Relaxed structures: Hf2TiNbN4

One point defect at a time was put into Hf2TiNbN4: N vacancy (next to 3 Hf, 1 Nb and 2 Ti); Hf vacancy (site 1 of 2); Hf vacancy (site 2 of 2). The perfect cell has 32 atoms. Its lattice was held, and the atoms relaxed.

Hf2TiNbN4 (I-4m2), relaxed in r2SCAN+SOC:
{"group": "I-4m2", "cell": {"a": 4.441, "c": 8.858}, "sites": [["Hf", "2b", 0, 0, 0.5], ["Hf", "2d", 0, 0.5, 0.75], ["N", "4e", 0, 0, 0.2471], ["N", "4f", 0, 0.5, 0.5033], ["Nb", "2c", 0, 0.5, 0.25], ["Ti", "2a", 0, 0, 0]]}

A neutral N vacancy (next to 3 Hf, 1 Nb and 2 Ti) in Hf2TiNbN4 (I-4m2), 32-atom cell, relaxed in r2SCAN:
31
Lattice="-4.4421 -4.4421 0 -4.4421 4.4421 0 -4.4421 0 -8.8604" pbc="T T T"
Hf -11.094 -2.221 -8.855
Hf -6.674 -2.221 -8.855
Ti -8.884 0.032 -8.845
N -8.884 2.221 -8.835
Ti -8.884 4.41 -8.845
Hf -8.884 -2.221 -6.657
Nb -11.105 0 -6.683
Nb -6.663 0 -6.683
Hf -8.884 2.221 -6.675
N -6.651 -2.221 -6.595
N -8.884 0.013 -6.649
N -4.442 -0.013 -6.649
N -6.675 2.221 -6.595
N -8.884 -2.221 -4.454
N -8.884 2.221 -4.454
Ti -6.63 -2.221 -4.437
Hf -8.884 0.002 -4.443
N -6.663 0 -4.402
Hf -4.442 -0.002 -4.443
N -2.221 0 -4.402
Ti -6.696 2.221 -4.437
N -6.672 -2.221 -2.258
N -6.655 2.221 -2.258
Nb -4.442 -2.221 -2.208
N -8.884 -0.011 -2.201
Hf -6.663 0 -2.195
N -4.442 0.011 -2.201
Hf -2.221 0 -2.195
Nb -4.442 2.221 -2.157
N -6.663 0 -0.038
N -2.221 0 -0.038

A neutral N vacancy (next to 3 Hf, 1 Nb and 2 Ti) in Hf2TiNbN4 (I-4m2), 32-atom cell, relaxed in PBEsol:
31
Lattice="-4.414 -4.414 0 -4.414 4.414 0 -4.414 0 -8.8026" pbc="T T T"
Ti -8.828 0.071 -8.8
Hf -11.027 2.207 -8.799
N -8.828 2.207 -8.781
Hf -6.629 2.207 -8.799
Ti -8.828 4.343 -8.8
Hf -8.828 -2.207 -6.592
N -6.618 -2.207 -6.555
Nb -11.035 0 -6.624
N -8.828 0.003 -6.626
Nb -6.621 0 -6.624
N -4.414 -0.003 -6.626
Hf -8.828 2.207 -6.614
N -6.624 2.207 -6.555
N -8.828 -2.207 -4.415
Ti -6.585 -2.207 -4.404
Hf -8.828 0.002 -4.407
N -6.621 0 -4.386
Hf -4.414 -0.002 -4.407
N -2.207 0 -4.386
N -8.828 2.207 -4.425
Ti -6.657 2.207 -4.404
N -6.624 -2.207 -2.238
Nb -4.414 -2.207 -2.245
N -8.828 -0.003 -2.164
Hf -6.621 0 -2.187
N -4.414 0.003 -2.164
Hf -2.207 0 -2.187
N -6.618 2.207 -2.238
Nb -4.414 2.207 -2.165
N -6.621 0 -0.022
N -2.207 0 -0.022

A neutral Hf vacancy (site 1 of 2) in Hf2TiNbN4 (I-4m2), 32-atom cell, relaxed in r2SCAN:
{"group": "I-42m", "cell": {"a": 6.282, "c": 17.721}, "sites": [["Hf", "2a", 0, 0, 0], ["Hf", "4d", 0, 0.5, 0.25], ["Hf", "8i", 0.2385, 0.2385, 0.6192], ["N", "4e", 0, 0, 0.1236], ["N", "4e", 0, 0, 0.3693], ["N", "8h", 0, 0.5, 0.1235], ["N", "8i", 0.2459, 0.2459, 0.0002], ["N", "8i", 0.2484, 0.2484, 0.2467], ["Nb", "8i", 0.2489, 0.2489, 0.3777], ["Ti", "4c", 0, 0.5, 0], ["Ti", "4e", 0, 0, 0.2452]]}

A neutral Hf vacancy (site 1 of 2) in Hf2TiNbN4 (I-4m2), 32-atom cell, relaxed in PBEsol:
{"group": "I-42m", "cell": {"a": 6.242, "c": 17.605}, "sites": [["Hf", "2a", 0, 0, 0], ["Hf", "4d", 0, 0.5, 0.25], ["Hf", "8i", 0.2405, 0.2405, 0.6198], ["N", "4e", 0, 0, 0.124], ["N", "4e", 0, 0, 0.3698], ["N", "8h", 0, 0.5, 0.1229], ["N", "8i", 0.2477, 0.2477, 0.9996], ["N", "8i", 0.2489, 0.2489, 0.2473], ["Nb", "8i", 0.2483, 0.2483, 0.3774], ["Ti", "4c", 0, 0.5, 0], ["Ti", "4e", 0, 0, 0.2458]]}

A neutral Hf vacancy (site 2 of 2) in Hf2TiNbN4 (I-4m2), 32-atom cell, relaxed in r2SCAN:
{"group": "I-42m", "cell": {"a": 6.282, "c": 17.721}, "sites": [["Hf", "2a", 0, 0, 0], ["Hf", "4d", 0, 0.5, 0.25], ["Hf", "8i", 0.2432, 0.2432, 0.3794], ["N", "4e", 0, 0, 0.1213], ["N", "4e", 0, 0, 0.3752], ["N", "8h", 0, 0.5, 0.1264], ["N", "8i", 0.2463, 0.2463, 0.0019], ["N", "8i", 0.249, 0.249, 0.2492], ["Nb", "4c", 0, 0.5, 0], ["Nb", "4e", 0, 0, 0.2475], ["Ti", "8i", 0.2367, 0.2367, 0.6198]]}

A neutral Hf vacancy (site 2 of 2) in Hf2TiNbN4 (I-4m2), 32-atom cell, relaxed in PBEsol:
{"group": "I-42m", "cell": {"a": 6.242, "c": 17.605}, "sites": [["Hf", "2a", 0, 0, 0], ["Hf", "4d", 0, 0.5, 0.25], ["Hf", "8i", 0.2435, 0.2435, 0.379], ["N", "4e", 0, 0, 0.1218], ["N", "4e", 0, 0, 0.3751], ["N", "8h", 0, 0.5, 0.1258], ["N", "8i", 0.248, 0.248, 0.0023], ["N", "8i", 0.2494, 0.2494, 0.2489], ["Nb", "4c", 0, 0.5, 0], ["Nb", "4e", 0, 0, 0.2476], ["Ti", "8i", 0.2388, 0.2388, 0.6207]]}

A neutral Hf vacancy (site 2 of 2) in Hf2TiNbN4 (I-4m2), 32-atom cell, relaxed in r2SCAN+SOC:
{"group": "I-42m", "cell": {"a": 6.28, "c": 17.716}, "sites": [["Hf", "2a", 0, 0, 0], ["Hf", "4d", 0, 0.5, 0.25], ["Hf", "8i", 0.2433, 0.2433, 0.3794], ["N", "4e", 0, 0, 0.1213], ["N", "4e", 0, 0, 0.3754], ["N", "8h", 0, 0.5, 0.1265], ["N", "8i", 0.2462, 0.2462, 0.0019], ["N", "8i", 0.2489, 0.2489, 0.2492], ["Nb", "4c", 0, 0.5, 0], ["Nb", "4e", 0, 0, 0.2476], ["Ti", "8i", 0.2363, 0.2363, 0.6198]]}
